Relaxed structures: ZnSnO3

In ZnSnO3, one Sn atom in 8 was replaced by Mn, Cu or Ag. All runs used one cell of 40 atoms, in which the atoms and the lattice relaxed.

Mn substituting for Sn in ZnSnO3 (R-3), 1 in 8, spin-polarized, relaxed in r2SCAN:
{"group": "R3", "cell": {"a": 10.518, "c": 14.029}, "sites": [["Mn", "3a", 0, 0, 0.3415], ["O", "9b", 0.0017, 0.1534, 0.7482], ["O", "9b", 0.0035, 0.6513, 0.7505], ["O", "9b", 0.0156, 0.189, 0.0835], ["O", "9b", 0.016, 0.835, 0.5855], ["O", "9b", 0.0173, 0.3354, 0.5845], ["O", "9b", 0.1451, 0.1434, 0.2532], ["O", "9b", 0.1604, 0.6766, 0.5872], ["O", "9b", 0.162, 0.0121, 0.4081], ["Sn", "3a", 0, 0, 0.6497], ["Sn", "9b", 0.166, 0.8318, 0.684], ["Sn", "9b", 0.1686, 0.3398, 0.9842], ["Zn", "3a", 0, 0, 0.1368], ["Zn", "3a", 0, 0, 0.8652], ["Zn", "9b", 0.0032, 0.5029, 0.8661], ["Zn", "9b", 0.0078, 0.5026, 0.1341]]}

Mn substituting for Sn in ZnSnO3 (R-3), 1 in 8, spin-polarized, relaxed in PBEsol:
{"group": "R3", "cell": {"a": 10.532, "c": 13.989}, "sites": [["Mn", "3a", 0, 0, 0.3416], ["O", "9b", 0.0011, 0.1528, 0.7489], ["O", "9b", 0.0029, 0.6505, 0.7514], ["O", "9b", 0.0159, 0.8345, 0.5848], ["O", "9b", 0.0162, 0.1891, 0.0842], ["O", "9b", 0.0174, 0.3347, 0.5837], ["O", "9b", 0.1441, 0.1426, 0.2528], ["O", "9b", 0.1607, 0.6771, 0.5866], ["O", "9b", 0.1609, 0.0117, 0.408], ["Sn", "3a", 0, 0, 0.6491], ["Sn", "9b", 0.1658, 0.8317, 0.6847], ["Sn", "9b", 0.1686, 0.34, 0.9836], ["Zn", "3a", 0, 0, 0.1365], ["Zn", "3a", 0, 0, 0.8654], ["Zn", "9b", 0.0039, 0.5035, 0.8666], ["Zn", "9b", 0.0084, 0.5025, 0.1338]]}

Mn substituting for Sn in ZnSnO3 (R-3), 1 in 8, spin-polarized, relaxed in r2SCAN+rVV10:
{"group": "R3", "cell": {"a": 10.497, "c": 13.95}, "sites": [["Mn", "3a", 0, 0, 0.3419], ["O", "9b", 0.0015, 0.1532, 0.7485], ["O", "9b", 0.0034, 0.6512, 0.7509], ["O", "9b", 0.0159, 0.1889, 0.0837], ["O", "9b", 0.0161, 0.8349, 0.5853], ["O", "9b", 0.0173, 0.3353, 0.5842], ["O", "9b", 0.1448, 0.1436, 0.2531], ["O", "9b", 0.1605, 0.6769, 0.5868], ["O", "9b", 0.1623, 0.0125, 0.4087], ["Sn", "3a", 0, 0, 0.6492], ["Sn", "9b", 0.166, 0.8319, 0.6844], ["Sn", "9b", 0.1687, 0.3398, 0.9837], ["Zn", "3a", 0, 0, 0.1366], ["Zn", "3a", 0, 0, 0.8651], ["Zn", "9b", 0.0028, 0.5027, 0.8658], ["Zn", "9b", 0.0077, 0.5025, 0.1341]]}

Cu substituting for Sn in ZnSnO3 (R-3), 1 in 8, spin-polarized, relaxed in r2SCAN:
{"group": "R3", "cell": {"a": 10.519, "c": 14.017}, "sites": [["Cu", "3a", 0, 0, 0.3428], ["O", "9b", 0.0019, 0.1533, 0.748], ["O", "9b", 0.0029, 0.8548, 0.2532], ["O", "9b", 0.0045, 0.6528, 0.7506], ["O", "9b", 0.0162, 0.1882, 0.0833], ["O", "9b", 0.017, 0.8356, 0.5855], ["O", "9b", 0.0175, 0.3368, 0.5844], ["O", "9b", 0.1603, 0.6766, 0.5868], ["O", "9b", 0.1694, 0.016, 0.4122], ["Sn", "3a", 0, 0, 0.6495], ["Sn", "9b", 0.1673, 0.8326, 0.6838], ["Sn", "9b", 0.1703, 0.3409, 0.9835], ["Zn", "3a", 0, 0, 0.14], ["Zn", "3a", 0, 0, 0.8653], ["Zn", "9b", 0.0064, 0.5025, 0.1335], ["Zn", "9b", 0.1669, 0.3347, 0.1962]]}

Cu substituting for Sn in ZnSnO3 (R-3), 1 in 8, spin-polarized, relaxed in PBEsol:
{"group": "R3", "cell": {"a": 10.536, "c": 13.978}, "sites": [["Cu", "3a", 0, 0, 0.3431], ["O", "9b", 0.0014, 0.1528, 0.7488], ["O", "9b", 0.0038, 0.8559, 0.2528], ["O", "9b", 0.0041, 0.6523, 0.7514], ["O", "9b", 0.0168, 0.1881, 0.0838], ["O", "9b", 0.0171, 0.8351, 0.5849], ["O", "9b", 0.0177, 0.3363, 0.5836], ["O", "9b", 0.1607, 0.6771, 0.5862], ["O", "9b", 0.1695, 0.0163, 0.4128], ["Sn", "3a", 0, 0, 0.649], ["Sn", "9b", 0.1673, 0.8325, 0.6843], ["Sn", "9b", 0.1704, 0.3411, 0.9829], ["Zn", "3a", 0, 0, 0.1398], ["Zn", "3a", 0, 0, 0.8657], ["Zn", "9b", 0.0066, 0.5023, 0.1329], ["Zn", "9b", 0.1671, 0.3349, 0.1963]]}

Cu substituting for Sn in ZnSnO3 (R-3), 1 in 8, spin-polarized, relaxed in r2SCAN+rVV10:
{"group": "R3", "cell": {"a": 10.498, "c": 13.939}, "sites": [["Cu", "3a", 0, 0, 0.3431], ["O", "9b", 0.0016, 0.1531, 0.7483], ["O", "9b", 0.0036, 0.8553, 0.2532], ["O", "9b", 0.0045, 0.6527, 0.7509], ["O", "9b", 0.0165, 0.1881, 0.0834], ["O", "9b", 0.0171, 0.8354, 0.5853], ["O", "9b", 0.0175, 0.3367, 0.5841], ["O", "9b", 0.1604, 0.6769, 0.5864], ["O", "9b", 0.1694, 0.0163, 0.4127], ["Sn", "3a", 0, 0, 0.649], ["Sn", "9b", 0.1674, 0.3348, 0.6841], ["Sn", "9b", 0.1705, 0.3411, 0.983], ["Zn", "3a", 0, 0, 0.1398], ["Zn", "3a", 0, 0, 0.8652], ["Zn", "9b", 0.0064, 0.5024, 0.1335], ["Zn", "9b", 0.1671, 0.335, 0.196]]}

Ag substituting for Sn in ZnSnO3 (R-3), 1 in 8, spin-polarized, relaxed in r2SCAN:
{"group": "R3", "cell": {"a": 10.587, "c": 14.056}, "sites": [["Ag", "3a", 0, 0, 0.3468], ["O", "9b", 0.0001, 0.846, 0.25], ["O", "9b", 0.0033, 0.1529, 0.7481], ["O", "9b", 0.0044, 0.6539, 0.7487], ["O", "9b", 0.0144, 0.1844, 0.0819], ["O", "9b", 0.0174, 0.338, 0.5854], ["O", "9b", 0.0183, 0.8374, 0.5854], ["O", "9b", 0.1624, 0.6796, 0.5856], ["O", "9b", 0.1684, 0.4827, 0.0838], ["Sn", "3a", 0, 0, 0.6495], ["Sn", "9b", 0.1662, 0.3339, 0.6836], ["Sn", "9b", 0.1671, 0.8315, 0.9834], ["Zn", "3a", 0, 0, 0.1383], ["Zn", "3a", 0, 0, 0.8651], ["Zn", "9b", 0.0006, 0.501, 0.1346], ["Zn", "9b", 0.1671, 0.3377, 0.1962]]}

Ag substituting for Sn in ZnSnO3 (R-3), 1 in 8, spin-polarized, relaxed in PBEsol:
{"group": "R3", "cell": {"a": 10.6, "c": 14.017}, "sites": [["Ag", "3a", 0, 0, 0.3468], ["O", "9b", 0.0009, 0.8473, 0.2496], ["O", "9b", 0.0028, 0.1523, 0.7488], ["O", "9b", 0.0039, 0.6533, 0.7496], ["O", "9b", 0.0151, 0.1848, 0.0827], ["O", "9b", 0.0176, 0.3375, 0.5846], ["O", "9b", 0.0185, 0.8368, 0.5848], ["O", "9b", 0.1628, 0.68, 0.5851], ["O", "9b", 0.1691, 0.4833, 0.0841], ["Sn", "3a", 0, 0, 0.6489], ["Sn", "9b", 0.1663, 0.3339, 0.6842], ["Sn", "9b", 0.1673, 0.8314, 0.9828], ["Zn", "3a", 0, 0, 0.138], ["Zn", "3a", 0, 0, 0.8653], ["Zn", "9b", 0.001, 0.5008, 0.1343], ["Zn", "9b", 0.1672, 0.3377, 0.1962]]}

Ag substituting for Sn in ZnSnO3 (R-3), 1 in 8, spin-polarized, relaxed in r2SCAN+rVV10:
{"group": "R3", "cell": {"a": 10.566, "c": 13.977}, "sites": [["Ag", "3a", 0, 0, 0.3469], ["O", "9b", 0.0004, 0.8463, 0.2498], ["O", "9b", 0.0031, 0.1527, 0.7484], ["O", "9b", 0.0043, 0.6536, 0.7491], ["O", "9b", 0.0146, 0.1845, 0.0823], ["O", "9b", 0.0174, 0.3379, 0.5851], ["O", "9b", 0.0184, 0.8371, 0.5851], ["O", "9b", 0.1625, 0.6798, 0.5854], ["O", "9b", 0.1685, 0.4829, 0.084], ["Sn", "3a", 0, 0, 0.649], ["Sn", "9b", 0.1662, 0.3339, 0.6841], ["Sn", "9b", 0.1671, 0.8315, 0.9829], ["Zn", "3a", 0, 0, 0.1382], ["Zn", "3a", 0, 0, 0.865], ["Zn", "9b", 0.0007, 0.501, 0.1346], ["Zn", "9b", 0.1671, 0.3376, 0.1961]]}
